Relaxed structures: Cr6SnSi

The Sn and Si atoms of Cr6SnSi were arranged in different patterns on the sites that they share. All patterns used one cell of 24 atoms with 6 of these sites, and the atoms and the lattice relaxed.

Cr6SnSi (R-3), relaxed in r2SCAN (doubtful):
{"group": "R-3", "cell": {"a": 6.552, "c": 8.026}, "sites": [["Cr", "18f", 0.0159, 0.2578, 0.258], ["Si", "3b", 0, 0, 0.5], ["Sn", "3a", 0, 0, 0]]}

Cr6SnSi (R-3), relaxed in PBEsol:
{"group": "R-3", "cell": {"a": 6.524, "c": 7.992}, "sites": [["Cr", "18f", 0.0152, 0.2575, 0.2576], ["Si", "3b", 0, 0, 0.5], ["Sn", "3a", 0, 0, 0]]}

Cr6SnSi (P3), relaxed in PBEsol:
{"group": "P3", "cell": {"a": 6.519, "c": 7.962}, "sites": [["Cr", "3d", 0.0641, 0.6701, 0.4139], ["Cr", "3d", 0.0667, 0.4147, 0.9116], ["Cr", "3d", 0.2548, 0.2446, 0.7457], ["Cr", "3d", 0.256, 0.0089, 0.266], ["Cr", "3d", 0.4208, 0.0973, 0.5813], ["Cr", "3d", 0.437, 0.337, 0.0815], ["Si", "1a", 0, 0, 0.5068], ["Si", "1c", "2/3", "1/3", 0.334], ["Si", "1c", "2/3", "1/3", 0.827], ["Sn", "1a", 0, 0, 0.0076], ["Sn", "1b", "1/3", "2/3", 0.1663], ["Sn", "1b", "1/3", "2/3", 0.6584]]}

Cr6SnSi (P-3), relaxed in PBEsol:
{"group": "P-3", "cell": {"a": 6.501, "c": 8.007}, "sites": [["Cr", "6g", 0.0152, 0.2569, 0.2379], ["Cr", "6g", 0.0729, 0.4074, 0.9257], ["Cr", "6g", 0.0956, 0.6678, 0.4048], ["Si", "1a", 0, 0, 0], ["Si", "2d", "1/3", "2/3", 0.158], ["Sn", "1b", 0, 0, 0.5], ["Sn", "2d", "1/3", "2/3", 0.6726]]}
